Computed properties of Mg5Se4Te (I4/m)

Mg5Se4Te was derived from Ca5Se4Te (I4/m) by replacing Ca by Mg.

We optimised the atoms and lattice with plane-wave HSE06 in VASP, keeping the symmetry. We then ran G0W0@r2SCAN (VASP) on the result.

Computing times, on virtual CPUs of a shared Intel Xeon server
Method | k-points | One run
HSE06 (VASP) | 3×3×3 | not given
r2SCAN (VASP) | 5×5×5 | not given
GLLB-SC (GPAW) | 5×5×5 | 97 s on 2 CPUs
TASK (GPAW) | 5×5×5 | 3.8 min on 2 CPUs
sX-LDA (VASP) | 3×3×3 | not given
G0W0@r2SCAN (VASP) | 3×3×3 | not given
QSGW (VASP) | 2×2×2 | not given
One run is the wall time to compute the 10-atom cell from scratch, at fixed geometry with those k-points, plus any analysis of its bands, orbitals and charges, which differs between methods. Semilocal runs correct the energies, forces and stresses of HSE06 (VASP) for a coarse k-mesh, and a single run's time leaves them out.

The G0W0@r2SCAN k-mesh misses a band edge, which was reached by a step of 0.39 eV along the r2SCAN bands. Spin-orbit coupling is left out of the properties listed below, though the crystal holds Te. The HSE06 k-mesh is coarse, which can put its gap about 0.05 eV off.

The crystal is tetragonal (I4/m). Its primitive cell in JSON:
{"lattice_angstrom": [[-4.3894, 4.3894, 2.7856], [4.3894, -4.3894, 2.7856], [4.3894, 4.3894, -2.7856]], "species": ["Mg", "Mg", "Mg", "Mg", "Mg", "Se", "Se", "Se", "Se", "Te"], "fractional": [[0.0, 0.0, 0.0], [0.1861, 0.3939, 0.58], [0.8139, 0.6061, 0.42], [0.6061, 0.1861, 0.7922], [0.3939, 0.8139, 0.2078], [0.1024, 0.698, 0.8004], [0.8976, 0.302, 0.1996], [0.302, 0.1024, 0.4044], [0.698, 0.8976, 0.5956], [0.5, 0.5, 0.0]]}

Property | Method and value
Band gap (eV) | HSE06 gives 2.25, G0W0@r2SCAN gives 2.84
Formation energy (eV/atom) | HSE06 gives −1.295
Volume per atom (Å³) | HSE06 gives 21.47
Harmonic-mean hole mass (m_e) | HSE06 gives 0.37

In HSE06 the gap is indirect; the valence edge is mainly Se p and Te p. QSGW tends to overestimate gaps. The self-consistent QSGW in the program VASP gives a band gap of 3.04 eV. Local-orbital LDA in the program SIESTA disagrees on the band gap, giving 1.42 eV. PBEsol in the program GPAW disagrees on the band gap, giving 1.44 eV.

At 0 K, the machine-learned potential PET-OMAD-S+D3(BJ) finds no imaginary vibration in a supercell of 80 atoms.